Relaxed structures: MnBr2

Biaxial strain was applied to a sheet of MnBr2 in its plane. Positive strain is tensile. Only the atoms relaxed in the strained cells.

A sheet of MnBr2, +0.5% biaxial strain in its plane, spin-polarized, relaxed in PBE:
3
Lattice="3.8955 -0.2821 0 -1.7035 3.5146 0 0 0 16.1261" pbc="T T F"
Br 0.163 2.249 6.562
Mn 0 0 8.063
Br 2.029 0.983 9.564

A sheet of MnBr2, +1% biaxial strain in its plane, spin-polarized, relaxed in PBE:
3
Lattice="3.9149 -0.2835 0 -1.7119 3.5321 0 0 0 16.1261" pbc="T T F"
Br 0.164 2.26 6.571
Mn 0 0 8.063
Br 2.039 0.988 9.555

A sheet of MnBr2, +1.5% biaxial strain in its plane, spin-polarized, relaxed in PBE:
3
Lattice="3.9343 -0.2849 0 -1.7204 3.5496 0 0 0 16.1261" pbc="T T F"
Br 0.164 2.271 6.579
Mn 0 0 8.063
Br 2.049 0.993 9.547
